Relaxed structures: InGa2P3

One point defect at a time was put into InGa2P3: P vacancy (next to 1 Ga and 3 In); Ga interstitial. The perfect cell has 24 atoms. Its lattice was held, and the atoms relaxed.

A neutral P vacancy (next to 1 Ga and 3 In) in InGa2P3 (P3m1), 24-atom cell, spin-polarized, relaxed in PBEsol (VASP):
{"group": "P3m1", "cell": {"a": 7.89, "c": 9.709}, "sites": [["Ga", "1a", 0, 0, 0.3663], ["Ga", "1c", "2/3", "1/3", 0.6674], ["Ga", "3d", 0.166, 0.3321, 0.6587], ["Ga", "3d", 0.5032, 0.0064, 0.3306], ["In", "1b", "1/3", "2/3", 0.005], ["In", "3d", 0.2819, 0.1409, 0.0062], ["P", "1b", "1/3", "2/3", 0.7359], ["P", "1c", "2/3", "1/3", 0.4198], ["P", "3d", 0.1691, 0.3382, 0.4111], ["P", "3d", 0.33, 0.165, 0.7392], ["P", "3d", 0.5056, 0.0112, 0.0897]]}

A neutral Ga interstitial in InGa2P3 (P3m1), 24-atom cell, relaxed in PBEsol (VASP):
{"group": "P3m1", "cell": {"a": 7.89, "c": 9.709}, "sites": [["Ga", "1a", 0, 0, 0.3502], ["Ga", "1a", 0, 0, 0.8285], ["Ga", "1c", "2/3", "1/3", 0.6447], ["Ga", "3d", 0.0031, 0.5015, 0.3432], ["Ga", "3d", 0.1708, 0.3415, 0.6572], ["In", "1b", "1/3", "2/3", 0.9939], ["In", "3d", 0.344, 0.172, 0.0043], ["P", "1a", 0, 0, 0.1057], ["P", "1b", "1/3", "2/3", 0.7368], ["P", "1c", "2/3", "1/3", 0.4062], ["P", "3d", 0.0064, 0.5032, 0.1023], ["P", "3d", 0.1675, 0.3351, 0.4173], ["P", "3d", 0.3446, 0.1723, 0.7343]]}
